Crystal record: SrCd4O5 (C2/m)

SrCd4O5 was derived from SrCa4O5 (C2/m) by replacing Ca by Cd.

PBEsol: plane-wave DFT (VASP), gave the structure
HSE06: hybrid DFT (VASP), at the PBEsol geometry
MACE-MPA-0: machine-learned potential, relaxed for itself
r2SCAN: meta-GGA DFT (GPAW), at the PBEsol geometry

Computing times, on virtual CPUs of a shared Intel Xeon server
Method | k-points | One run
PBEsol (VASP) | 7×7×7 | not given
r2SCAN (GPAW) | 7×7×7 | 20 min on 8 CPUs
HSE06 (VASP) | 4×4×4 | not given
MACE-MPA-0 | n/a | under 1 s on 1 CPU
One run is the wall time to compute the 10-atom cell from scratch, at fixed geometry with those k-points, plus any analysis of its bands, orbitals and charges, which differs between methods.

The crystal is monoclinic (C2/m). Its primitive cell in JSON:
{"lattice_angstrom": [[0.0, -3.4071, 0.0], [-5.5778, 1.7035, -0.0175], [-1.5396, 1.7035, -7.2207]], "species": ["O", "O", "O", "O", "O", "Cd", "Cd", "Cd", "Cd", "Sr"], "fractional": [[0.0, 0.5, 0.5], [0.7946, 0.8983, 0.691], [0.2054, 0.1017, 0.309], [0.6047, 0.3191, 0.8902], [0.3953, 0.6809, 0.1098], [0.8031, 0.4008, 0.2053], [0.1969, 0.5992, 0.7947], [0.601, 0.7961, 0.406], [0.399, 0.2039, 0.594], [0.0, 0.0, 0.0]]}

Sr has 6 O at 2.46 to 2.47 Å; Cd has 6 O at 2.29 to 2.46 Å.

Property | Method and value
Band gap (eV) | PBEsol gives 0.29, HSE06 gives 1.69, r2SCAN gives 0.88
Formation energy (eV/atom) | PBEsol gives −1.433, MACE-MPA-0 gives −1.496
Volume per atom (Å³) | PBEsol gives 13.71, MACE-MPA-0 gives 14.34
Bulk modulus (GPa) | MACE-MPA-0 gives 106

The PBEsol gap is so narrow that the bands may be crossed or inverted.

At 0 K, MACE-MPA-0 finds no imaginary vibration in a supercell of 80 atoms.